Relaxed structures: AlCu

The outermost plane of Al on both faces of a (11-20) film of AlCu was replaced by Co, In or Sn. The film has 12 atoms in its cell. They relaxed, at the in-plane lattice that an earlier step gave it.

A (11-20) film of AlCu, about 8 Å thick, relaxed in PBEsol (GPAW):
12
Lattice="4.0395 0 0 0 4.7682 0 0 0 19.8969" pbc="T T F"
Al 2.02 0.833 6.432
Cu 0 2.18 6.878
Al 2.02 3.247 7.757
Cu 0 4.681 7.888
Al 2.02 0.889 9.222
Cu 0 2.475 9.337
Cu 0 0.09 10.56
Al 2.02 3.273 10.675
Cu 0 2.297 12.009
Al 2.02 0.863 12.14
Cu 0 4.564 13.019
Al 2.02 3.217 13.465

A (11-20) film of AlCu, about 8 Å thick, with Co for the outermost Al, spin-polarized, relaxed in PBEsol (GPAW):
12
Lattice="4.0395 0 0 0 4.7682 0 0 0 20.0099" pbc="T T F"
Cu 0 2.106 6.948
Co 2.02 0.874 7.004
Al 2.02 3.257 7.621
Cu 0 4.632 8.001
Al 2.02 0.933 9.292
Cu 0 2.503 9.433
Cu 0 0.118 10.576
Al 2.02 3.317 10.717
Cu 0 2.248 12.008
Al 2.02 0.873 12.389
Co 2.02 3.258 13.006
Cu 0 4.49 13.062

A (11-20) film of AlCu, about 8 Å thick, with In for the outermost Al, relaxed in PBEsol (GPAW):
12
Lattice="4.0395 0 0 0 4.7682 0 0 0 20.0099" pbc="T T F"
In 2.02 0.763 6.099
Cu 0 2.252 6.938
Al 2.02 3.257 7.864
Cu 0 4.708 7.993
Al 2.02 0.886 9.241
Cu 0 2.439 9.4
Cu 0 0.055 10.61
Al 2.02 3.27 10.769
Cu 0 2.324 12.016
Al 2.02 0.873 12.145
Cu 0 4.636 13.072
In 2.02 3.147 13.911

A (11-20) film of AlCu, about 8 Å thick, with Sn for the outermost Al, relaxed in PBEsol (GPAW):
12
Lattice="4.0395 0 0 0 4.7682 0 0 0 20.0099" pbc="T T F"
Sn 2.02 0.722 6.006
Cu 0 2.122 7.099
Al 2.02 3.261 7.766
Cu 0 4.634 7.957
Al 2.02 0.962 9.161
Cu 0 2.604 9.503
Cu 0 0.22 10.507
Al 2.02 3.346 10.849
Cu 0 2.25 12.053
Al 2.02 0.877 12.243
Cu 0 4.506 12.911
Sn 2.02 3.106 14.004
